Crystal record: Cs2KPdCl5F (Cm)

Cs2KPdCl5F was derived from Rb2KPdF6 (I4/m) by replacing 83.3% of the F by Cl in an ordered pattern, then replacing Rb by Cs.

Method
Structure relaxed by r2SCAN in a DFT program. Relaxed separately: the hybrid HSE06 and PBEsol.

Computing times, on virtual CPUs of a shared AMD EPYC server
Method | k-points | One run
r2SCAN | 6×6×6 | 3.8 min on 1 CPU
PBEsol | 6×6×6 | 1.9 min on 1 CPU
r2SCAN+SOC | 6×6×6 | 4 min on 2 CPUs
HSE06 | 6×6×6 | 1.9 min on 8 CPUs
PBEsol+DMFT (w2dynamics) | 6×6×6 | not given
One run is the wall time to compute the 10-atom cell from scratch, at fixed geometry with those k-points, plus any analysis of its bands, orbitals and charges, which differs between methods. DMFT's k-points and times are for primitive cells, which can have fewer atoms, and one run covers its bands and all the iterations of its loop.

HSE06 tends to make a metal's bands too wide and its moments too large, so a GGA is often nearer to measurement. The density of states is a broadened average over interpolated bands, and can be 20% or more from the value at the Fermi level itself. A review of the runs doubts the density of states, as the average over energy may be far from the value at the Fermi level itself, and can even change the other way.

Structure
The crystal is monoclinic (Cm). Its primitive cell in POSCAR format:
Cs2KPdCl5F
1.0
-3.515 3.4032 5.5485
3.515 -3.4032 5.5485
3.8232 3.726 -5.5485
Cl F K Cs Pd
5 1 1 2 1
Direct
0.2611 0.2798 0.0057
0.7259 0.7446 0.0057
0.2995 0.2559 0.5554
0.6699 0.7602 0.4301
0.7556 0.3058 0.0614
0.2513 0.6682 0.9195
0.0361 0.9548 0.9909
0.7728 0.2805 0.5194
0.239 0.7466 0.5194
0.4888 0.5037 0.9924

Properties
Formation energy (eV/atom): r2SCAN gives −1.761, HSE06 gives −1.596, PBEsol gives −1.570
Volume per atom (Å³): r2SCAN gives 28.97, HSE06 gives 29.69, PBEsol gives 28.03
Bulk modulus (GPa): PBEsol gives 20
Density of states at E_F (states/eV per atom): r2SCAN gives 0.51, HSE06 gives 0.50, PBEsol gives 0.50
Shear modulus (GPa): PBEsol gives 8
Debye temperature from elasticity (K): PBEsol gives 165

It has no band gap in r2SCAN, and the states at the Fermi level are mainly Cl p and Pd d. It has none in HSE06 either. Dynamical mean-field theory (PBEsol+DMFT in w2dynamics; U = 5.2 eV and J = 0.7 eV on Pd d; a static U of 4 eV on Cl p and 12 eV on F p) describes the paramagnet at 600 K. Such results depend on U and J, and a gap is typically 0.6 eV off. The paramagnet is an insulator, whose states are 40% Pd d just below the gap and 48% just above. It has a gap of about 0.3 eV and no large unscreened d moment.

Stability
At 0 K, r2SCAN finds no imaginary vibration at the zone centre.